MoRu5Al4 (P4/mmm)

The starting structure is a calculated one from the Open Quantum Materials Database.

r2SCAN: meta-GGA DFT (our DFT code), gave the structure
HSE06: hybrid DFT (our DFT code), at the r2SCAN geometry
PBEsol: plane-wave DFT (our DFT code), relaxed for itself
PET-MAD-S 1.6: machine-learned potential, relaxed for itself

Computing times, on virtual CPUs of a shared AMD EPYC server
Method | k-points | One run
r2SCAN (our DFT code) | 11×11×2 | 41 s on 1 CPU
PBEsol (our DFT code) | 11×11×2 | 20 s on 1 CPU
revTPSS (VASP) | 11×11×2 | not given
HSE06 (our DFT code) | 10×10×2 | 60 s on 4 CPUs
PET-MAD-S 1.6 | n/a | under 1 s on 1 CPU
One run is the wall time to compute the 10-atom cell from scratch, at fixed geometry with those k-points, plus any analysis of its bands, orbitals and charges, which differs between methods.

HSE06 tends to make a metal's bands too wide and its moments too large, so a GGA is often nearer to measurement. The density of states is a broadened average over interpolated bands, and can be 20% or more from the value at the Fermi level itself.

The crystal is tetragonal (P4/mmm). Its primitive cell in POSCAR format:
MoRu5Al4
1.0
2.992 0 0
0 2.992 0
0 0 15.1428
Al Mo Ru
4 1 5
Direct
0 0 0.2089
0 0 0.7911
0 0 0.4016
0 0 0.5984
0 0 0
0.5 0.5 0.5
0.5 0.5 0.1048
0.5 0.5 0.8952
0.5 0.5 0.3024
0.5 0.5 0.6976

Property | r2SCAN | HSE06 | PBEsol | PET-MAD-S 1.6
Formation energy (eV/atom) | −0.593 | n/a | −0.520 | −0.582
Volume per atom (Å³) | 13.56 | n/a | 13.43 | 13.58
Bulk modulus (GPa) | n/a | n/a | 233 | 203
Density of states at E_F (states/eV per atom) | 0.72 | 0.54 | 0.74 | n/a
Shear modulus (GPa) | n/a | n/a | 112 | 105
Debye temperature from elasticity (K) | n/a | n/a | 499 | 483
Highest phonon at Γ (cm⁻¹) | n/a | n/a | 345 | 369

It has no band gap in r2SCAN, and the states at the Fermi level are mainly Ru d. It has none in HSE06 either.

At 0 K, PBEsol finds an imaginary vibration in a supercell of 320 atoms, which may only come from too few k-points, though PBEsol in the program VASP finds no imaginary vibration at the zone centre.